Cubic Au2ZnGa3 from first principles

Au2ZnGa3 was built from AuAl2 (Fm-3m) by replacing 25% of the Al by Zn in an ordered pattern, then replacing Al by Ga.

How was it computed?
Structure relaxed by r2SCAN in our DFT code. Relaxed separately: the hybrid HSE06 (our DFT code).

Computing times, on virtual CPUs of a shared AMD EPYC server
Method | k-points | One run
r2SCAN (our DFT code) | 5×5×5 | 32 s on 1 CPU
rSCAN (VASP) | 5×5×5 | not given
HSE06 (our DFT code) | 5×5×5 | 62 s on 6 CPUs
HSE12s (our DFT code) | 5×5×5 | 55 s on 6 CPUs
One run is the wall time to compute the 12-atom cell from scratch, at fixed geometry with those k-points, plus any analysis of its bands, orbitals and charges, which differs between methods.

r2SCAN: This metal's shear constants change too much with the k-mesh or smearing to give. HSE06 tends to make a metal's bands too wide and its moments too large, so a GGA is often nearer to measurement. The density of states is a broadened average over interpolated bands, and can be 20% or more from the value at the Fermi level itself.

Where are the atoms?
The crystal is cubic (Pn-3m). Its primitive cell in JSON:
{"lattice_angstrom": [[0.0, 6.0594, 0.0], [0.0, 0.0, 6.0594], [6.0594, 0.0, 0.0]], "species": ["Zn", "Zn", "Ga", "Ga", "Ga", "Ga", "Ga", "Ga", "Au", "Au", "Au", "Au"], "fractional": [[0.25, 0.25, 0.25], [0.75, 0.75, 0.75], [0.25, 0.75, 0.75], [0.75, 0.25, 0.75], [0.75, 0.75, 0.25], [0.75, 0.25, 0.25], [0.25, 0.75, 0.25], [0.25, 0.25, 0.75], [0.0, 0.0, 0.0], [0.0, 0.5, 0.5], [0.5, 0.0, 0.5], [0.5, 0.5, 0.0]]}

What does the calculation predict?
Formation energy (eV/atom): r2SCAN gives −0.216, HSE06 gives −0.216
Volume per atom (Å³): r2SCAN gives 18.54, HSE06 gives 18.82
Bulk modulus (GPa): r2SCAN gives 97, HSE06 gives 89
Density of states within 0.4 eV of E_F (states/eV per atom): r2SCAN gives 0.33, HSE06 gives 0.31

It has no band gap in r2SCAN, and the states at the Fermi level are mainly Ga p. It has none in HSE06 or HSE12s either. With 7×7×7 k-points in place of 5×5×5, r2SCAN gives a density of states within 0.4 eV of E_F of 0.30 states/eV per atom. OptPBE-vdW in the program VASP disagrees on the bulk modulus, giving 55 GPa.

What is known of its stability?
At 0 K, PBEsol in our DFT code finds no imaginary vibration at the zone centre.